Relaxed structures: FeCo3Si2

The Fe and Co atoms of FeCo3Si2 were arranged in different patterns on the sites that they share. All patterns used one cell of 12 atoms with 8 of these sites, and the atoms and the lattice relaxed.

FeCo3Si2 (C2/m), C2/m order with 47% unlike pairs, spin-polarized, relaxed in PBEsol:
{"group": "C2/m", "cell": {"a": 6.621, "b": 3.938, "c": 4.857, "beta": 92.92}, "sites": [["Co", "2c", 0, 0, 0.5], ["Co", "4i", 0.157, 0.5, 0.2079], ["Fe", "2a", 0, 0, 0], ["Si", "4i", 0.1731, 0.5, 0.7]]}

FeCo3Si2 (Cm), Cm order with 53% unlike pairs, spin-polarized, relaxed in PBEsol:
{"group": "Cm", "cell": {"a": 6.696, "b": 3.864, "c": 4.813, "beta": 90.04}, "sites": [["Co", "2a", 0, 0, 0.4902], ["Co", "2a", 0.3332, 0, 0.1968], ["Co", "2a", 0.5, 0.5, 0.9878], ["Fe", "2a", 0.1667, 0.5, 0.8209], ["Si", "2a", 0.1666, 0.5, 0.3111], ["Si", "2a", 0.3334, 0, 0.6931]]}

FeCo3Si2 (Cm), Cm order with 53% unlike pairs, spin-polarized, relaxed in r2SCAN (doubtful):
{"group": "Cm", "cell": {"a": 6.767, "b": 3.91, "c": 4.834, "beta": 90.1}, "sites": [["Co", "2a", 0.3337, 0, 0.8152], ["Co", "2a", 0.499, 0.5, 0.0093], ["Co", "2a", 0.4998, 0.5, 0.5082], ["Fe", "2a", 0.1668, 0.5, 0.1714], ["Si", "2a", 0.1658, 0.5, 0.6777], ["Si", "2a", 0.3348, 0, 0.3182]]}

FeCo3Si2 (C2/m), C2/m order with 41% unlike pairs, spin-polarized, relaxed in PBEsol:
{"group": "C2/m", "cell": {"a": 11.487, "b": 3.909, "c": 6.569, "beta": 122.58}, "sites": [["Co", "2a", 0, 0, 0], ["Co", "2d", 0, 0.5, 0.5], ["Co", "4i", 0.1398, 0.5, 0.298], ["Co", "4i", 0.2488, 0.5, 0.7341], ["Fe", "4i", 0.1621, 0, 0.8246], ["Si", "4i", 0.098, 0.5, 0.9232], ["Si", "4i", 0.1032, 0, 0.4333]]}

FeCo3Si2 (C2/m), C2/m order with 41% unlike pairs, spin-polarized, relaxed in r2SCAN (doubtful):
{"group": "C2/m", "cell": {"a": 11.807, "b": 3.9, "c": 6.787, "beta": 124.94}, "sites": [["Co", "2a", 0, 0, 0], ["Co", "2d", 0, 0.5, 0.5], ["Co", "4i", 0.1613, 0.5, 0.9928], ["Co", "4i", 0.2478, 0.5, 0.7371], ["Fe", "4i", 0.1617, 0, 0.4968], ["Si", "4i", 0.0881, 0.5, 0.2522], ["Si", "4i", 0.091, 0, 0.7617]]}
